Relaxed structures: SnWO5

A uniaxial stress strained SnWO5 along [010]. Positive strain is tensile. Indices refer to the conventional cell of the ordered crystal (C2). The atoms and the rest of the lattice relaxed, so that the only stress is the imposed one.

SnWO5 (C2), +1% uniaxial strain along [010], relaxed in r2SCAN (VASP):
{"group": "C2", "cell": {"a": 12.707, "b": 4.893, "c": 5.539, "beta": 103.14}, "sites": [["O", "2a", 0, 0.0943, 0], ["O", "2b", 0, 0.9226, 0.5], ["O", "4c", 0.107, 0.5422, 0.208], ["O", "4c", 0.1089, 0.4207, 0.733], ["O", "4c", 0.2056, 0.9309, 0.8935], ["O", "4c", 0.2056, 0.0794, 0.3626], ["Sn", "4c", 0.1423, 0.7615, 0.5312], ["W", "4c", 0.1379, 0.2569, 0.027]]}

SnWO5 (C2), +1% uniaxial strain along [010], relaxed in PBEsol (VASP):
{"group": "C2", "cell": {"a": 12.679, "b": 4.894, "c": 5.547, "beta": 102.94}, "sites": [["O", "2a", 0, 0.0944, 0], ["O", "2b", 0, 0.9292, 0.5], ["O", "4c", 0.1065, 0.5412, 0.2092], ["O", "4c", 0.109, 0.421, 0.7348], ["O", "4c", 0.2055, 0.079, 0.3619], ["O", "4c", 0.206, 0.9307, 0.8951], ["Sn", "4c", 0.1418, 0.7608, 0.5318], ["W", "4c", 0.1384, 0.2555, 0.0287]]}

SnWO5 (C2), +2% uniaxial strain along [010], relaxed in r2SCAN (VASP):
{"group": "C2", "cell": {"a": 12.686, "b": 4.942, "c": 5.515, "beta": 103.01}, "sites": [["O", "2a", 0, 0.0973, 0], ["O", "2b", 0, 0.9197, 0.5], ["O", "4c", 0.1072, 0.541, 0.2078], ["O", "4c", 0.1095, 0.4203, 0.7317], ["O", "4c", 0.2052, 0.9309, 0.8936], ["O", "4c", 0.2052, 0.0803, 0.3633], ["Sn", "4c", 0.1426, 0.7612, 0.5306], ["W", "4c", 0.1382, 0.2578, 0.0267]]}

SnWO5 (C2), +2% uniaxial strain along [010], relaxed in PBEsol (VASP):
{"group": "C2", "cell": {"a": 12.657, "b": 4.942, "c": 5.523, "beta": 102.8}, "sites": [["O", "2a", 0, 0.0975, 0], ["O", "2b", 0, 0.9262, 0.5], ["O", "4c", 0.1068, 0.54, 0.209], ["O", "4c", 0.1097, 0.4205, 0.7335], ["O", "4c", 0.2051, 0.0802, 0.3626], ["O", "4c", 0.2056, 0.9307, 0.8953], ["Sn", "4c", 0.1421, 0.7605, 0.5312], ["W", "4c", 0.1387, 0.2563, 0.0282]]}

SnWO5 (C2), +3% uniaxial strain along [010], relaxed in r2SCAN (VASP):
{"group": "C2", "cell": {"a": 12.664, "b": 4.99, "c": 5.492, "beta": 102.87}, "sites": [["O", "2a", 0, 0.1003, 0], ["O", "2b", 0, 0.9169, 0.5], ["O", "4c", 0.1074, 0.5397, 0.2079], ["O", "4c", 0.1102, 0.42, 0.7307], ["O", "4c", 0.2049, 0.9309, 0.8937], ["O", "4c", 0.2049, 0.0812, 0.3639], ["Sn", "4c", 0.1429, 0.761, 0.5302], ["W", "4c", 0.1384, 0.2587, 0.0265]]}

SnWO5 (C2), +3% uniaxial strain along [010], relaxed in PBEsol (VASP):
{"group": "C2", "cell": {"a": 12.635, "b": 4.991, "c": 5.499, "beta": 102.64}, "sites": [["O", "2a", 0, 0.1006, 0], ["O", "2b", 0, 0.9232, 0.5], ["O", "4c", 0.107, 0.5386, 0.2091], ["O", "4c", 0.1104, 0.4202, 0.7324], ["O", "4c", 0.2047, 0.0812, 0.3633], ["O", "4c", 0.2052, 0.9308, 0.8954], ["Sn", "4c", 0.1425, 0.7602, 0.5308], ["W", "4c", 0.139, 0.2571, 0.028]]}

SnWO5 (C2), +3% uniaxial strain along [010], other dimensions held, relaxed in r2SCAN (VASP):
{"group": "C2", "cell": {"a": 12.729, "b": 4.99, "c": 5.563, "beta": 103.26}, "sites": [["O", "2a", 0, 0.1038, 0], ["O", "2b", 0, 0.9139, 0.5], ["O", "4c", 0.1086, 0.5377, 0.2112], ["O", "4c", 0.1103, 0.423, 0.7362], ["O", "4c", 0.2048, 0.9324, 0.892], ["O", "4c", 0.2053, 0.0779, 0.3617], ["Sn", "4c", 0.1431, 0.7606, 0.5309], ["W", "4c", 0.1387, 0.2596, 0.0276]]}

SnWO5 (C2), +3% uniaxial strain along [010], other dimensions held, relaxed in PBEsol (VASP):
{"group": "C2", "cell": {"a": 12.703, "b": 4.991, "c": 5.572, "beta": 103.11}, "sites": [["O", "2a", 0, 0.1044, 0], ["O", "2b", 0, 0.92, 0.5], ["O", "4c", 0.1083, 0.5364, 0.2125], ["O", "4c", 0.1103, 0.4235, 0.738], ["O", "4c", 0.2052, 0.9326, 0.8936], ["O", "4c", 0.2053, 0.0774, 0.3607], ["Sn", "4c", 0.1427, 0.7597, 0.5315], ["W", "4c", 0.1393, 0.2581, 0.0291]]}
